Relaxed structures: SrIrCuO5

Films of SrIrCuO5 were cut with (010) or (110) faces. Each has the bulk's composition, and bare surfaces. Indices refer to the conventional cell of the ordered crystal (C2/c). The in-plane lattice was held at the bulk's, and all atoms relaxed.

The (010) surface of SrIrCuO5 (C2/c), 9.4 Å film, spin-polarized, relaxed in r2SCAN:
32
Lattice="7.1899 0.099 0 -2.1391 5.9689 0 0 0 21.1946" pbc="T T F"
O 2.011 2.366 6.52
O -0.555 3.652 6.52
Sr 1.797 0.025 6.908
Cu 5.392 0.074 7.02
O 6.524 1.301 7.539
O 4.323 3.059 7.507
O 2.121 4.817 7.539
Ir 2.533 2.955 8.157
Ir -1.077 3.063 8.157
O 2.836 1.14 8.804
O -1.38 4.878 8.804
O 0.728 3.009 8.862
Sr 5.392 0.074 9.889
O 5.661 2.537 9.94
O 2.985 3.58 9.94
Cu 1.797 0.025 10.066
Cu 4.323 3.059 11.129
O 0.46 0.546 11.255
Sr 0.728 3.009 11.306
O 0.996 5.472 11.255
O 5.392 0.074 12.333
O 3.284 1.943 12.39
O 5.362 4.174 12.39
Ir 3.587 0.128 13.037
Ir 5.058 5.989 13.037
O 1.797 0.025 13.688
O -0.404 1.783 13.656
O 1.86 4.236 13.656
Cu 0.728 3.009 14.174
Sr 4.323 3.059 14.287
O 4.109 0.717 14.674
O 4.536 5.4 14.674

The (010) surface of SrIrCuO5 (C2/c), 9.4 Å film, spin-polarized, relaxed in PBEsol (doubtful):
32
Lattice="7.1449 0.0004 0 -2.2082 6.0184 0 0 0 21.1946" pbc="T T F"
O 1.832 2.32 6.615
O -0.468 3.699 6.615
Sr 1.786 0 6.995
Cu 5.359 0 7
O 6.475 1.237 7.561
O 4.255 3.01 7.592
O 2.034 4.782 7.561
Ir 2.458 2.965 8.183
Ir -1.094 3.054 8.183
O 2.786 1.15 8.849
O -1.422 4.869 8.849
O 0.682 3.009 8.959
Sr 5.359 0 9.822
O 5.581 2.425 9.926
O 2.929 3.594 9.926
Cu 1.786 0 10.077
Cu 4.255 3.01 11.118
O 0.46 0.584 11.269
O 0.904 5.434 11.269
Sr 0.682 3.009 11.373
O 5.359 0 12.235
O 3.255 1.86 12.346
O 5.254 4.159 12.346
Ir 3.583 0.045 13.011
Ir 4.926 5.974 13.011
O 1.786 0 13.602
O -0.434 1.773 13.634
O 1.799 4.246 13.634
Cu 0.682 3.009 14.195
Sr 4.255 3.01 14.199
O 4.209 0.69 14.579
O 4.3 5.329 14.579

The (110) surface of SrIrCuO5 (C2/c), 10.1 Å film, spin-polarized, relaxed in r2SCAN:
32
Lattice="7.1899 0.0536 0 -1.0695 5.5697 0 0 0 21.7068" pbc="T T F"
O 4.674 2.916 6.494
O 1.108 1.142 6.724
Sr 5.189 5.309 6.782
O 0.162 3.816 7.114
Cu 1.262 5.29 7.182
O 3.87 0.584 7.577
O 2.534 3.164 8.147
Ir 0.769 2.299 8.19
Ir 4.333 2.394 8.175
O 6.167 1.633 8.313
O 4.811 4.177 8.897
O 1.378 0.95 9.356
O 0.477 3.424 9.793
O 4.181 1.824 9.963
Sr 2.487 5.011 9.971
Cu 6.16 4.519 10.076
Cu 4.416 2.494 11.631
Sr 0.898 1.948 11.736
O -0.796 5.135 11.744
O 2.908 3.535 11.914
O 3.077 0.439 12.351
O 5.765 2.836 12.81
O 4.409 5.38 13.394
Ir 6.243 4.619 13.532
Ir 2.617 4.66 13.517
O 0.852 3.795 13.56
O 0.585 0.805 14.13
Cu 2.124 1.67 14.525
O 3.224 3.143 14.593
Sr 5.387 1.703 14.924
O 3.347 0.248 14.983
O 5.902 4.097 15.213

The (110) surface of SrIrCuO5 (C2/c), 10.1 Å film, spin-polarized, relaxed in PBEsol (doubtful):
32
Lattice="7.1449 0.0002 0 -1.1041 5.561 0 0 0 21.7068" pbc="T T F"
O 4.727 2.898 6.539
O 1.161 1.229 6.776
Sr 5.185 5.263 6.83
O 0.201 3.857 7.186
Cu 1.254 5.344 7.207
O 3.921 0.586 7.605
Ir 4.371 2.386 8.234
O 2.58 3.121 8.234
Ir 0.798 2.318 8.251
O 6.186 1.582 8.359
O 4.813 4.166 8.926
O 1.337 0.845 9.408
O 0.505 3.398 9.808
Cu -0.846 4.727 9.914
O 4.259 1.785 9.998
Sr 2.529 4.996 9.965
Sr 0.784 1.917 11.742
O -0.946 5.128 11.709
Cu 4.159 2.187 11.793
O 2.808 3.516 11.899
O 3.08 0.508 12.298
O 5.644 2.748 12.781
O 4.272 5.331 13.348
O 0.733 3.793 13.473
Ir 6.087 4.528 13.473
Ir 2.515 4.595 13.456
O 0.497 0.767 14.102
Cu 2.059 1.569 14.5
O 3.112 3.057 14.52
O 3.257 0.124 14.931
Sr 5.273 1.651 14.877
O 5.731 4.016 15.168
